Relaxed structures: Y2InGa2N5

In Y2InGa2N5, every N atom was replaced by P, As or Sb. Each began in the structure of Y2InGa2N5, and the atoms and the lattice relaxed within its symmetry.

Y2InGa2N5 (I4mm), unstable to distortion according to a learned potential, relaxed in OFR2 (VASP):
{"group": "I4mm", "cell": {"a": 3.349, "c": 22.022}, "sites": [["Ga", "2a", 0, 0, 0.0061], ["Ga", "2a", 0, 0, 0.5969], ["In", "2a", 0, 0, 0.1918], ["N", "2a", 0, 0, 0.0938], ["N", "2a", 0, 0, 0.2986], ["N", "2a", 0, 0, 0.5101], ["N", "2a", 0, 0, 0.688], ["N", "2a", 0, 0, 0.9077], ["Y", "2a", 0, 0, 0.4106], ["Y", "2a", 0, 0, 0.7963]]}

Y2InGa2P5 (I4mm), unstable to distortion according to a learned potential, relaxed in PBEsol (VASP):
{"group": "I4mm", "cell": {"a": 3.861, "c": 26.528}, "sites": [["Ga", "2a", 0, 0, 0.0013], ["Ga", "2a", 0, 0, 0.5986], ["In", "2a", 0, 0, 0.1972], ["P", "2a", 0, 0, 0.0946], ["P", "2a", 0, 0, 0.3003], ["P", "2a", 0, 0, 0.5091], ["P", "2a", 0, 0, 0.6899], ["P", "2a", 0, 0, 0.9045], ["Y", "2a", 0, 0, 0.4067], ["Y", "2a", 0, 0, 0.7978]]}

Y2InGa2P5 (I4mm), unstable to distortion according to a learned potential, relaxed in OFR2 (VASP):
{"group": "I4mm", "cell": {"a": 3.876, "c": 26.587}, "sites": [["Ga", "2a", 0, 0, 0.0019], ["Ga", "2a", 0, 0, 0.5985], ["In", "2a", 0, 0, 0.1967], ["P", "2a", 0, 0, 0.0947], ["P", "2a", 0, 0, 0.2999], ["P", "2a", 0, 0, 0.5092], ["P", "2a", 0, 0, 0.6898], ["P", "2a", 0, 0, 0.9048], ["Y", "2a", 0, 0, 0.4068], ["Y", "2a", 0, 0, 0.7979]]}

Y2InGa2As5 (I4mm), unstable to distortion according to a learned potential, relaxed in PBEsol (VASP):
{"group": "I4mm", "cell": {"a": 3.977, "c": 27.598}, "sites": [["As", "2a", 0, 0, 0.0956], ["As", "2a", 0, 0, 0.3004], ["As", "2a", 0, 0, 0.5082], ["As", "2a", 0, 0, 0.6909], ["As", "2a", 0, 0, 0.9035], ["Ga", "2a", 0, 0, 0.0013], ["Ga", "2a", 0, 0, 0.5988], ["In", "2a", 0, 0, 0.1978], ["Y", "2a", 0, 0, 0.4054], ["Y", "2a", 0, 0, 0.7981]]}

Y2InGa2As5 (I4mm), unstable to distortion according to a learned potential, relaxed in OFR2 (VASP):
{"group": "I4mm", "cell": {"a": 3.982, "c": 27.608}, "sites": [["As", "2a", 0, 0, 0.0958], ["As", "2a", 0, 0, 0.2999], ["As", "2a", 0, 0, 0.5083], ["As", "2a", 0, 0, 0.6908], ["As", "2a", 0, 0, 0.9038], ["Ga", "2a", 0, 0, 0.002], ["Ga", "2a", 0, 0, 0.5988], ["In", "2a", 0, 0, 0.1972], ["Y", "2a", 0, 0, 0.4052], ["Y", "2a", 0, 0, 0.7981]]}

Y2InGa2Sb5 (I4mm), unstable to distortion according to a learned potential, relaxed in PBEsol (VASP):
{"group": "I4mm", "cell": {"a": 4.227, "c": 29.9}, "sites": [["Ga", "2a", 0, 0, 0.0024], ["Ga", "2a", 0, 0, 0.5992], ["In", "2a", 0, 0, 0.1971], ["Sb", "2a", 0, 0, 0.0971], ["Sb", "2a", 0, 0, 0.2989], ["Sb", "2a", 0, 0, 0.5061], ["Sb", "2a", 0, 0, 0.6934], ["Sb", "2a", 0, 0, 0.9041], ["Y", "2a", 0, 0, 0.402], ["Y", "2a", 0, 0, 0.7997]]}

Y2InGa2Sb5 (I4mm), unstable to distortion according to a learned potential, relaxed in OFR2 (VASP):
{"group": "I4mm", "cell": {"a": 4.236, "c": 29.899}, "sites": [["Ga", "2a", 0, 0, 0.0035], ["Ga", "2a", 0, 0, 0.5989], ["In", "2a", 0, 0, 0.1968], ["Sb", "2a", 0, 0, 0.0974], ["Sb", "2a", 0, 0, 0.2985], ["Sb", "2a", 0, 0, 0.5063], ["Sb", "2a", 0, 0, 0.6928], ["Sb", "2a", 0, 0, 0.9044], ["Y", "2a", 0, 0, 0.402], ["Y", "2a", 0, 0, 0.7994]]}
